Relaxed structures: AgInO2

In AgInO2, every In atom was replaced by Al or Co. Each began in the structure of AgInO2, and the atoms and the lattice relaxed within its symmetry.

AgCoO2 (P63/mmc), held on the lattice of AgInO2, relaxed in PBEsol (VASP):
{"group": "P6_3/mmc", "cell": {"a": 3.286, "c": 12.543}, "sites": [["Ag", "2c", "1/3", "2/3", 0.25], ["Co", "2a", 0, 0, 0], ["O", "4f", "1/3", "2/3", 0.0701]]}
